Relaxed structures: SnGe2SiSe8

In SnGe2SiSe8, one Se atom in 16 (next to 1 Si and 1 Sn) was replaced by Cl or Sb. All runs used one cell of 24 atoms, in which the atoms and the lattice relaxed.

SnGe2SiSe8 (P2), relaxed in r2SCAN+D3(BJ)-ATM:
{"group": "P2", "cell": {"a": 5.856, "b": 9.744, "c": 5.867, "beta": 90.03}, "sites": [["Ge", "1a", 0, 0.0038, 0], ["Ge", "1b", 0, 0.759, 0.5], ["Se", "2e", 0.2318, 0.633, 0.7537], ["Se", "2e", 0.244, 0.8833, 0.2532], ["Se", "2e", 0.2519, 0.3594, 0.2243], ["Se", "2e", 0.2613, 0.1241, 0.7615], ["Si", "1c", 0.5, 0.2416, 0], ["Sn", "1d", 0.5, 0.4961, 0.5]]}

SnGe2SiSe8 (P2), relaxed in PBE0:
{"group": "P2", "cell": {"a": 6.018, "b": 9.651, "c": 6.032, "beta": 90.04}, "sites": [["Ge", "1a", 0, 0.9959, 0], ["Ge", "1b", 0, 0.2408, 0.5], ["Se", "2e", 0.2319, 0.1165, 0.7475], ["Se", "2e", 0.2328, 0.367, 0.2591], ["Se", "2e", 0.2608, 0.8759, 0.2267], ["Se", "2e", 0.2642, 0.6408, 0.7742], ["Si", "1c", 0.5, 0.7587, 0], ["Sn", "1d", 0.5, 0.5044, 0.5]]}

Cl substituting for Se (next to 1 Si and 1 Sn) in SnGe2SiSe8 (P2), 1 in 16, spin-polarized, relaxed in HSE06:
24
Lattice="-5.9612 -0.1267 -6.1554 5.9846 -0.0785 -6.1791 -0.0393 -9.8212 -0.1698" pbc="T T T"
Ge 0.031 -0.254 -12.299
Se 1.332 -6.622 -11.067
Se -1.414 -8.975 -10.903
Ge -0.021 -7.689 -9.475
Sn -3.008 -5.036 -9.27
Se -1.282 -6.368 -7.963
Se 1.364 -8.797 -7.886
Se -4.387 -3.629 -7.647
Se -1.507 -1.271 -7.559
Se 4.369 -1.267 -7.464
Cl 1.741 -3.386 -7.217
Ge -0.046 -9.892 -6.313
Si -2.936 -2.517 -6.278
Si 2.976 -2.282 -5.969
Se -1.539 -3.764 -5.014
Se -1.42 -8.7 -4.786
Se -4.361 -1.424 -4.844
Se 4.374 -3.551 -4.744
Se 1.538 -1.121 -4.659
Se 1.427 -6.296 -4.608
Sn -3.138 -5.035 -3.44
Ge -0.057 -7.524 -3.227
Se -1.517 -6.308 -1.862
Se 1.329 -8.737 -1.714

Cl substituting for Se (next to 1 Si and 1 Sn) in SnGe2SiSe8 (P2), 1 in 16, spin-polarized, relaxed in PBEsol:
24
Lattice="-5.7324 -0.113 -5.9098 5.8036 -0.0482 -5.9803 -0.0514 -9.8103 -0.1285" pbc="T T T"
Ge 0.084 -0.223 -11.827
Se -1.441 -8.919 -10.464
Ge 0.019 -7.616 -9.107
Sn -2.876 -5.006 -8.894
Se 1.444 -8.741 -7.554
Se -1.145 -6.28 -7.524
Se -1.462 -1.234 -7.393
Se -4.338 -3.593 -7.347
Se 4.243 -1.258 -7.308
Cl 1.597 -3.378 -6.969
Ge -0.04 -9.855 -6.058
Si -2.8 -2.511 -6.043
Si 2.904 -2.275 -5.762
Se -1.347 -3.8 -4.882
Se -4.494 -6.516 -4.788
Se -1.486 -8.684 -4.572
Se 4.34 -3.566 -4.604
Se 1.409 -6.337 -4.514
Se -4.157 -1.435 -4.525
Se 1.499 -1.128 -4.397
Sn -3.059 -4.938 -3.295
Ge -0.085 -7.486 -3.063
Se -1.472 -6.225 -1.658
Se 1.363 -8.718 -1.605

Cl substituting for Se (next to 1 Si and 1 Sn) in SnGe2SiSe8 (P2), 1 in 16, spin-polarized, relaxed in r2SCAN:
24
Lattice="-5.8874 -0.1148 -6.0601 5.9167 -0.0731 -6.0894 -0.0333 -9.8669 -0.1527" pbc="T T T"
Ge 0.035 -0.24 -12.114
Se -1.423 -8.985 -10.731
Ge -0.002 -7.699 -9.328
Sn -2.966 -5.053 -9.121
Se 1.393 -8.826 -7.757
Se -1.231 -6.366 -7.795
Se -4.368 -3.642 -7.512
Se -1.494 -1.273 -7.482
Se 4.32 -1.279 -7.4
Cl 1.659 -3.387 -7.11
Ge -0.037 -9.933 -6.207
Si -2.895 -2.52 -6.169
Si 2.942 -2.296 -5.887
Se -1.48 -3.76 -4.916
Se -4.581 -6.556 -4.844
Se -1.437 -8.743 -4.699
Se 4.354 -3.584 -4.697
Se -4.303 -1.414 -4.721
Se 1.421 -6.341 -4.575
Se 1.527 -1.128 -4.555
Sn -3.104 -5.034 -3.356
Ge -0.057 -7.551 -3.165
Se -1.476 -6.313 -1.775
Se 1.351 -8.777 -1.678

Cl substituting for Se (next to 1 Si and 1 Sn) in SnGe2SiSe8 (P2), 1 in 16, spin-polarized, relaxed in r2SCAN+D3(BJ)-ATM:
24
Lattice="-5.7586 -0.109 -5.9082 5.7923 -0.074 -5.9415 -0.0264 -9.9585 -0.1431" pbc="T T T"
Ge 0.041 -0.236 -11.814
Se -1.432 -9.046 -10.469
Ge 0.006 -7.754 -9.098
Sn -2.896 -5.096 -8.889
Se 1.415 -8.907 -7.566
Se -1.173 -6.4 -7.547
Se -4.32 -3.68 -7.314
Se -1.465 -1.292 -7.345
Se 4.232 -1.298 -7.273
Cl 1.564 -3.397 -6.944
Ge -0.031 -10.029 -6.05
Si -2.831 -2.541 -6.005
Si 2.881 -2.322 -5.748
Se -4.473 -6.604 -4.775
Se -1.402 -3.78 -4.771
Se -1.448 -8.83 -4.573
Se 4.304 -3.63 -4.599
Se 1.41 -6.41 -4.514
Se -4.205 -1.417 -4.545
Se 1.494 -1.151 -4.394
Sn -3.042 -5.08 -3.257
Ge -0.048 -7.616 -3.085
Se -1.423 -6.359 -1.672
Se 1.379 -8.858 -1.636

Cl substituting for Se (next to 1 Si and 1 Sn) in SnGe2SiSe8 (P2), 1 in 16, spin-polarized, relaxed in PBE0:
24
Lattice="-5.9473 -0.1283 -6.1402 5.9708 -0.0781 -6.1639 -0.0409 -9.8221 -0.1703" pbc="T T T"
Ge 0.031 -0.255 -12.268
Se -1.416 -8.974 -10.878
Ge -0.021 -7.69 -9.453
Sn -3.003 -5.039 -9.248
Se 1.364 -8.799 -7.867
Se -1.278 -6.369 -7.939
Se -4.382 -3.632 -7.629
Se -1.506 -1.27 -7.545
Se 4.359 -1.267 -7.45
Cl 1.732 -3.384 -7.2
Ge -0.048 -9.893 -6.298
Si -2.93 -2.519 -6.262
Si 2.969 -2.282 -5.954
Se -1.531 -3.768 -5.003
Se -4.642 -6.545 -4.883
Se -1.423 -8.7 -4.775
Se -4.351 -1.426 -4.825
Se 4.368 -3.552 -4.733
Se 1.422 -6.296 -4.602
Se 1.532 -1.124 -4.642
Sn -3.132 -5.036 -3.433
Ge -0.058 -7.525 -3.219
Se -1.515 -6.308 -1.852
Se 1.33 -8.739 -1.711

Sb substituting for Se (next to 1 Si and 1 Sn) in SnGe2SiSe8 (P2), 1 in 16, spin-polarized, relaxed in HSE06:
24
Lattice="-5.9892 -0.0753 -6.0412 6.0087 -0.0805 -6.0605 0.0045 -9.8083 -0.1285" pbc="T T T"
Se -1.352 -8.856 -10.696
Ge 0.05 -7.602 -9.257
Sn 2.941 -5.017 -9.158
Sn -2.97 -4.964 -9.112
Se -1.339 -6.383 -7.766
Se 1.42 -8.758 -7.696
Se -4.366 -3.606 -7.457
Sb 1.221 -3.674 -7.395
Se 4.44 -1.289 -7.418
Se -1.524 -1.243 -7.39
Ge 0.03 -9.867 -6.124
Si -2.957 -2.461 -6.078
Ge -5.976 -0.118 -6.052
Si 2.974 -2.37 -6.027
Se -1.569 -3.633 -4.732
Se 4.423 -3.545 -4.706
Se -4.397 -1.321 -4.708
Se -1.377 -8.664 -4.647
Se -4.508 -6.385 -4.649
Se 1.454 -6.231 -4.564
Se 1.611 -1.169 -4.613
Ge 0.011 -7.469 -3.138
Se 1.42 -8.694 -1.667
Se -1.372 -6.246 -1.693

Sb substituting for Se (next to 1 Si and 1 Sn) in SnGe2SiSe8 (P2), 1 in 16, spin-polarized, relaxed in PBEsol:
24
Lattice="-5.7335 -0.0796 -5.7754 5.7455 -0.0985 -5.7872 0.0153 -9.9312 -0.1395" pbc="T T T"
Se -1.325 -3.591 -10.224
Ge 0.049 -7.715 -8.89
Sn 2.745 -5.093 -8.679
Sn -2.829 -5.006 -8.749
Se 1.493 -8.859 -7.383
Se -1.345 -6.54 -7.346
Se 4.208 -1.356 -7.23
Se -1.392 -1.347 -7.192
Se -4.289 -3.689 -7.095
Sb 0.986 -3.904 -6.833
Ge 0.058 -10.007 -5.871
Si -2.822 -2.507 -5.807
Si 2.836 -2.454 -5.747
Se -4.316 -6.421 -4.584
Se 1.4 -6.205 -4.615
Se 4.317 -8.927 -4.46
Se -1.425 -8.772 -4.489
Se -1.417 -3.628 -4.425
Se -4.185 -1.307 -4.413
Se 1.569 -1.189 -4.285
Ge 0.047 -7.531 -3.084
Se 1.485 -8.791 -1.639
Se -1.256 -6.329 -1.543
Ge -0.011 -0.046 -0.054

Sb substituting for Se (next to 1 Si and 1 Sn) in SnGe2SiSe8 (P2), 1 in 16, spin-polarized, relaxed in r2SCAN:
24
Lattice="-5.9297 -0.0731 -5.9693 5.9594 -0.0836 -5.9987 0.0089 -9.8511 -0.1273" pbc="T T T"
Se -1.353 -8.9 -10.575
Ge 0.06 -7.633 -9.156
Sn 2.927 -5.04 -9.051
Sn -2.937 -4.987 -9.01
Se 1.448 -8.79 -7.607
Se -1.328 -6.426 -7.646
Se -4.351 -3.621 -7.363
Se 4.406 -1.3 -7.373
Sb 1.178 -3.678 -7.332
Se -1.513 -1.24 -7.336
Ge 0.04 -9.906 -6.053
Si -2.922 -2.472 -6.004
Si 2.949 -2.384 -5.969
Ge -5.913 -0.117 -5.981
Se -1.514 -3.651 -4.681
Se 4.416 -3.562 -4.663
Se -1.387 -8.706 -4.589
Se -4.466 -6.406 -4.625
Se 1.444 -6.262 -4.558
Se -4.341 -1.321 -4.616
Se 1.603 -1.18 -4.534
Ge 0.02 -7.499 -3.104
Se 1.446 -8.732 -1.65
Se -1.338 -6.271 -1.638

Sb substituting for Se (next to 1 Si and 1 Sn) in SnGe2SiSe8 (P2), 1 in 16, spin-polarized, relaxed in r2SCAN+D3(BJ)-ATM:
24
Lattice="-5.8059 -0.0716 -5.8301 5.8439 -0.0857 -5.8677 0.0118 -9.9285 -0.1239" pbc="T T T"
Se -1.359 -8.966 -10.335
Ge 0.069 -7.686 -8.95
Sn 2.882 -5.083 -8.841
Sn -2.873 -5.027 -8.804
Se 1.473 -8.856 -7.435
Se -1.296 -6.477 -7.424
Se 4.324 -1.318 -7.258
Se -4.303 -3.65 -7.186
Sb 1.102 -3.685 -7.205
Se -1.489 -1.243 -7.211
Ge 0.047 -9.984 -5.912
Si -2.858 -2.491 -5.857
Si 2.884 -2.411 -5.848
Ge -5.789 -0.12 -5.839
Se -4.367 -6.448 -4.563
Se -1.428 -3.676 -4.567
Se 4.368 -3.6 -4.575
Se -1.397 -8.776 -4.479
Se 1.422 -6.314 -4.509
Se -4.245 -1.33 -4.451
Se 1.575 -1.203 -4.389
Ge 0.029 -7.556 -3.032
Se 1.468 -8.804 -1.612
Se -1.29 -6.313 -1.546

Sb substituting for Se (next to 1 Si and 1 Sn) in SnGe2SiSe8 (P2), 1 in 16, spin-polarized, relaxed in PBE0:
24
Lattice="-5.9743 -0.0738 -6.0256 5.9973 -0.0818 -6.0485 0.0069 -9.8046 -0.1281" pbc="T T T"
Se -1.347 -8.856 -10.669
Ge 0.054 -7.599 -9.235
Sn -2.96 -4.961 -9.089
Sn 2.942 -5.015 -9.141
Se 1.426 -8.753 -7.677
Se -1.335 -6.383 -7.742
Sb 1.219 -3.67 -7.388
Se -4.359 -3.605 -7.439
Se 4.434 -1.29 -7.407
Se -1.523 -1.236 -7.379
Ge 0.033 -9.862 -6.11
Si -2.948 -2.459 -6.064
Si 2.97 -2.37 -6.014
Ge -5.96 -0.118 -6.035
Se -1.556 -3.634 -4.726
Se 4.42 -3.541 -4.692
Se -4.384 -1.32 -4.69
Se -1.375 -8.662 -4.634
Se -4.497 -6.38 -4.641
Se 1.453 -6.229 -4.559
Se 1.607 -1.171 -4.6
Ge 0.015 -7.466 -3.129
Se 1.424 -8.691 -1.662
Se -1.366 -6.242 -1.684
